Relaxed structures: ZrSn2PtSe8

Hydrostatic pressure was applied to ZrSn2PtSe8. The atoms and the lattice relaxed at each pressure.

ZrSn2PtSe8 (P2/m), relaxed in HSE06+D3 (VASP):
{"group": "P2/m", "cell": {"a": 6.314, "b": 7.458, "c": 6.567, "beta": 90.65}, "sites": [["Pt", "1f", 0, 0.5, 0.5], ["Se", "2m", 0.252, 0, 0.1671], ["Se", "2n", 0.2313, 0.5, 0.1953], ["Se", "4o", 0.2387, 0.2669, 0.6629], ["Sn", "2i", 0, 0.2516, 0], ["Zr", "1c", 0, 0, 0.5]]}

ZrSn2PtSe8 (P2/m), relaxed in rev-vdW-DF2 (VASP):
{"group": "P2/m", "cell": {"a": 6.064, "b": 7.506, "c": 6.668, "beta": 90.41}, "sites": [["Pt", "1f", 0, 0.5, 0.5], ["Se", "2m", 0.2674, 0, 0.1726], ["Se", "2n", 0.2458, 0.5, 0.1969], ["Se", "4o", 0.2535, 0.265, 0.6611], ["Sn", "2i", 0, 0.2514, 0], ["Zr", "1c", 0, 0, 0.5]]}

ZrSn2PtSe8 (P2/m), relaxed in BEEF-vdW (VASP):
{"group": "P2/m", "cell": {"a": 6.698, "b": 7.612, "c": 6.706, "beta": 90.71}, "sites": [["Pt", "1f", 0, 0.5, 0.5], ["Se", "2m", 0.2421, 0, 0.1706], ["Se", "2n", 0.2235, 0.5, 0.1969], ["Se", "4o", 0.2289, 0.2647, 0.6619], ["Sn", "2i", 0, 0.2511, 0], ["Zr", "1c", 0, 0, 0.5]]}

ZrSn2PtSe8 (P2/m), at 1 GPa, relaxed in HSE06+D3 (VASP):
{"group": "P2/m", "cell": {"a": 6.091, "b": 7.419, "c": 6.543, "beta": 90.46}, "sites": [["Pt", "1f", 0, 0.5, 0.5], ["Se", "2m", 0.2614, 0, 0.1672], ["Se", "2n", 0.2397, 0.5, 0.194], ["Se", "4o", 0.248, 0.2664, 0.6625], ["Sn", "2i", 0, 0.2515, 0], ["Zr", "1c", 0, 0, 0.5]]}

ZrSn2PtSe8 (P2/m), at 1 GPa, relaxed in rev-vdW-DF2 (VASP):
{"group": "P2/m", "cell": {"a": 5.914, "b": 7.466, "c": 6.649, "beta": 90.13}, "sites": [["Pt", "1f", 0, 0.5, 0.5], ["Se", "2m", 0.2742, 0, 0.1728], ["Se", "2n", 0.252, 0.5, 0.1952], ["Se", "4o", 0.2604, 0.2645, 0.6605], ["Sn", "2i", 0, 0.2513, 0], ["Zr", "1c", 0, 0, 0.5]]}

ZrSn2PtSe8 (P2/m), at 1 GPa, relaxed in r2SCAN+D3(BJ) (VASP):
{"group": "P2/m", "cell": {"a": 6.031, "b": 7.443, "c": 6.571, "beta": 90.36}, "sites": [["Pt", "1f", 0, 0.5, 0.5], ["Se", "2m", 0.2653, 0, 0.1679], ["Se", "2n", 0.244, 0.5, 0.1937], ["Se", "4o", 0.2521, 0.2656, 0.6625], ["Sn", "2i", 0, 0.2515, 0], ["Zr", "1c", 0, 0, 0.5]]}

ZrSn2PtSe8 (P2/m), at 1 GPa, relaxed in BEEF-vdW (VASP):
{"group": "P2/m", "cell": {"a": 6.252, "b": 7.564, "c": 6.68, "beta": 90.59}, "sites": [["Pt", "1f", 0, 0.5, 0.5], ["Se", "2m", 0.2594, 0, 0.1712], ["Se", "2n", 0.2392, 0.5, 0.196], ["Se", "4o", 0.2461, 0.2642, 0.6618], ["Sn", "2i", 0, 0.2512, 0], ["Zr", "1c", 0, 0, 0.5]]}

ZrSn2PtSe8 (P2/m), at 2 GPa, relaxed in HSE06+D3 (VASP):
{"group": "P2/m", "cell": {"a": 5.955, "b": 7.384, "c": 6.521, "beta": 90.37}, "sites": [["Pt", "1f", 0, 0.5, 0.5], ["Se", "2m", 0.2677, 0, 0.1677], ["Se", "2n", 0.245, 0.5, 0.1931], ["Se", "4o", 0.2543, 0.2661, 0.6624], ["Sn", "2i", 0, 0.2513, 0], ["Zr", "1c", 0, 0, 0.5]]}

ZrSn2PtSe8 (P2/m), at 2 GPa, relaxed in rev-vdW-DF2 (VASP):
{"group": "P2/m", "cell": {"a": 5.81, "b": 7.428, "c": 6.633, "beta": 90.1}, "sites": [["Pt", "1f", 0, 0.5, 0.5], ["Se", "2m", 0.2792, 0, 0.8269], ["Se", "2n", 0.2565, 0.5, 0.8062], ["Se", "4o", 0.2654, 0.264, 0.3398], ["Sn", "2i", 0, 0.2511, 0], ["Zr", "1c", 0, 0, 0.5]]}

ZrSn2PtSe8 (P2/m), at 2 GPa, relaxed in r2SCAN+D3(BJ) (VASP):
{"group": "P2/m", "cell": {"a": 5.925, "b": 7.409, "c": 6.551, "beta": 90.24}, "sites": [["Pt", "1f", 0, 0.5, 0.5], ["Se", "2m", 0.2701, 0, 0.1682], ["Se", "2n", 0.2483, 0.5, 0.1927], ["Se", "4o", 0.257, 0.2652, 0.6623], ["Sn", "2i", 0, 0.2513, 0], ["Zr", "1c", 0, 0, 0.5]]}

ZrSn2PtSe8 (P2/m), at 2 GPa, relaxed in BEEF-vdW (VASP):
{"group": "P2/m", "cell": {"a": 6.055, "b": 7.523, "c": 6.658, "beta": 90.39}, "sites": [["Pt", "1f", 0, 0.5, 0.5], ["Se", "2m", 0.2679, 0, 0.1716], ["Se", "2n", 0.2468, 0.5, 0.1946], ["Se", "4o", 0.2546, 0.2637, 0.6614], ["Sn", "2i", 0, 0.2511, 0], ["Zr", "1c", 0, 0, 0.5]]}

ZrSn2PtSe8 (P2/m), at 3 GPa, relaxed in HSE06+D3 (VASP):
{"group": "P2/m", "cell": {"a": 5.856, "b": 7.35, "c": 6.503, "beta": 90.18}, "sites": [["Pt", "1f", 0, 0.5, 0.5], ["Se", "2m", 0.2724, 0, 0.1679], ["Se", "2n", 0.2492, 0.5, 0.1919], ["Se", "4o", 0.259, 0.2657, 0.662], ["Sn", "2i", 0, 0.2511, 0], ["Zr", "1c", 0, 0, 0.5]]}

ZrSn2PtSe8 (P2/m), at 3 GPa, relaxed in rev-vdW-DF2 (VASP):
{"group": "P2/m", "cell": {"a": 5.731, "b": 7.391, "c": 6.617, "beta": 90.3}, "sites": [["Pt", "1f", 0, 0.5, 0.5], ["Se", "2m", 0.2832, 0, 0.8265], ["Se", "2n", 0.26, 0.5, 0.8075], ["Se", "4o", 0.2694, 0.2636, 0.3401], ["Sn", "2i", 0, 0.251, 0], ["Zr", "1c", 0, 0, 0.5]]}

ZrSn2PtSe8 (P2/m), at 3 GPa, relaxed in r2SCAN+D3(BJ) (VASP):
{"group": "P2/m", "cell": {"a": 5.843, "b": 7.376, "c": 6.532, "beta": 90.08}, "sites": [["Pt", "1f", 0, 0.5, 0.5], ["Se", "2m", 0.274, 0, 0.1684], ["Se", "2n", 0.2518, 0.5, 0.1916], ["Se", "4o", 0.261, 0.2649, 0.662], ["Sn", "2i", 0, 0.2512, 0], ["Zr", "1c", 0, 0, 0.5]]}

ZrSn2PtSe8 (P2/m), at 3 GPa, relaxed in BEEF-vdW (VASP):
{"group": "P2/m", "cell": {"a": 5.921, "b": 7.488, "c": 6.647, "beta": 90.11}, "sites": [["Pt", "1f", 0, 0.5, 0.5], ["Se", "2m", 0.2737, 0, 0.1721], ["Se", "2n", 0.2523, 0.5, 0.1932], ["Se", "4o", 0.2602, 0.2633, 0.6608], ["Sn", "2i", 0, 0.251, 0], ["Zr", "1c", 0, 0, 0.5]]}

ZrSn2PtSe8 (P2/m), at 4 GPa, relaxed in HSE06+D3 (VASP):
{"group": "P2/m", "cell": {"a": 5.779, "b": 7.317, "c": 6.486, "beta": 90.06}, "sites": [["Pt", "1f", 0, 0.5, 0.5], ["Se", "2m", 0.2762, 0, 0.1684], ["Se", "2n", 0.2525, 0.5, 0.191], ["Se", "4o", 0.2628, 0.2653, 0.6618], ["Sn", "2i", 0, 0.2509, 0], ["Zr", "1c", 0, 0, 0.5]]}

ZrSn2PtSe8 (P2/m), at 4 GPa, relaxed in rev-vdW-DF2 (VASP):
{"group": "P2/m", "cell": {"a": 5.666, "b": 7.355, "c": 6.602, "beta": 90.47}, "sites": [["Pt", "1f", 0, 0.5, 0.5], ["Se", "2m", 0.2865, 0, 0.8261], ["Se", "2n", 0.2631, 0.5, 0.8086], ["Se", "4o", 0.2728, 0.2632, 0.3403], ["Sn", "2i", 0, 0.2508, 0], ["Zr", "1c", 0, 0, 0.5]]}

ZrSn2PtSe8 (P2/m), at 4 GPa, relaxed in r2SCAN+D3(BJ) (VASP):
{"group": "P2/m", "cell": {"a": 5.775, "b": 7.345, "c": 6.515, "beta": 90.04}, "sites": [["Pt", "1f", 0, 0.5, 0.5], ["Se", "2m", 0.2773, 0, 0.8313], ["Se", "2n", 0.2547, 0.5, 0.8093], ["Se", "4o", 0.2643, 0.2646, 0.3381], ["Sn", "2i", 0, 0.251, 0], ["Zr", "1c", 0, 0, 0.5]]}

ZrSn2PtSe8 (P2/m), at 4 GPa, relaxed in BEEF-vdW (VASP):
{"group": "P2/m", "cell": {"a": 5.837, "b": 7.451, "c": 6.627, "beta": 90.1}, "sites": [["Pt", "1f", 0, 0.5, 0.5], ["Se", "2m", 0.2777, 0, 0.8279], ["Se", "2n", 0.2561, 0.5, 0.8081], ["Se", "4o", 0.2642, 0.2631, 0.3395], ["Sn", "2i", 0, 0.2509, 0], ["Zr", "1c", 0, 0, 0.5]]}
